Nd22MnOs7 (Fm-3m)

The starting structure is that of Sc11Os4 (Fm-3m), with Sc replaced by Nd, and the Os on one of its sites replaced by Mn.

Method
VASP relaxed the atoms and the lattice in PBE, with PBE PAW potentials (Mn_pv, Nd_3, Os), a 520 eV cutoff, Gaussian smearing of 0.1 eV and 3×3×3 k-points along the computed cell's own vectors. The spins are collinear and spin–orbit coupling is left out, so no moment has an orbital part. An atom's moment is the part within a sphere round it, so the atoms' moments needn't add up to the cell's.

Computing times, on virtual CPUs of a shared Intel Xeon server
Method | k-points | Work | Runs | Total CPU time
PBE (VASP) | 3×3×3 | 1 cell of 30 atoms, relaxed | 2 | 6.5 h
A total includes any relaxation, mostly from another method's geometry, and further runs for band edges, spin states, other properties or references, whose cells and meshes can differ.

The 4f electrons of Nd are frozen in the core, as in Nd³⁺, so no computed moment includes theirs. By Hund's rules the free ion has 3.27 μB, from spin and orbit together, and a crystal's field can lower that. The PBE formation energy is against the pure elements, each relaxed by the same method, and has no fitted corrections. In a test on known compounds, such values lay typically 0.05 eV per atom from measured enthalpies, and over 0.18 in one case of ten.

Results
Net spin moment of the 30-atom cell, without the 4f electrons of Nd: PBE gives 0.00 μB
Formation energy: PBE gives 0.052 eV/atom
Volume: PBE gives 27.05 Å³ per atom

In PBE the state given has no atom with a moment of 0.1 μB or more, and no gap or one of under 0.1 eV. Its spins started with sizes of 4 μB on Mn. The crystal was relaxed from a start with parallel spins. No antiparallel start was tried, and one might keep its moments. The relaxation kept the symmetry of the atoms and their starting spins. Any distortions of under 0.02 Å were then averaged out.

As the formation energy is positive, the crystal is unstable against its elements in this method.

Structure
The crystal is cubic, Fm-3m (No. 225), with a = 14.806 Å. These and the sites are of the conventional cell, and the computed one has 30 atoms.

Element | Site | Position | Spin moment in PBE, without the 4f electrons of Nd (μB)
Mn | 4a | 0, 0, 0 | 0.00
Nd | 32f | 0.1570, 0.1570, 0.1570 | 0.00
Nd | 24e | 0, 0, 0.1919 | 0.00
Nd | 32f | 0.1179, 0.1179, 0.3821 | 0.00
Os | 24d | 0, 1/4, 1/4 | 0.00
Os | 4b | 0, 0, 1/2 | 0.00